Relaxed structures: Y2RuNi

In Y2RuNi, a fraction x of the Ru atoms was replaced by Fe. Every composition used one cell of 8 atoms with 2 of these sites, and the atoms and the lattice relaxed.

Y4FeRuNi2 (I4/mmm), relaxed in PBEsol:
{"group": "I4/mmm", "cell": {"a": 4.72, "c": 13.239}, "sites": [["Fe", "2b", 0, 0, 0.5], ["Ni", "4e", 0, 0, 0.2511], ["Ru", "2a", 0, 0, 0], ["Y", "8g", 0, 0.5, 0.1234]]}

Y4FeRuNi2 (I4/mmm), relaxed in HSE06:
{"group": "I4/mmm", "cell": {"a": 4.801, "c": 13.295}, "sites": [["Fe", "2b", 0, 0, 0.5], ["Ni", "4e", 0, 0, 0.253], ["Ru", "2a", 0, 0, 0], ["Y", "8g", 0, 0.5, 0.1229]]}

Y2FeNi (P4/mmm), spin-polarized, relaxed in r2SCAN:
{"group": "P4/mmm", "cell": {"a": 3.385, "c": 6.97}, "sites": [["Fe", "1d", 0.5, 0.5, 0.5], ["Ni", "1c", 0.5, 0.5, 0], ["Y", "2g", 0, 0, 0.241]]}

Y2FeNi (P4/mmm), spin-polarized, relaxed in PBEsol:
{"group": "P4/mmm", "cell": {"a": 3.34, "c": 6.629}, "sites": [["Fe", "1d", 0.5, 0.5, 0.5], ["Ni", "1c", 0.5, 0.5, 0], ["Y", "2g", 0, 0, 0.251]]}

Y2FeNi (P4/mmm), spin-polarized, relaxed in HSE06:
{"group": "P4/mmm", "cell": {"a": 3.436, "c": 7.099}, "sites": [["Fe", "1d", 0.5, 0.5, 0.5], ["Ni", "1c", 0.5, 0.5, 0], ["Y", "2g", 0, 0, 0.2467]]}
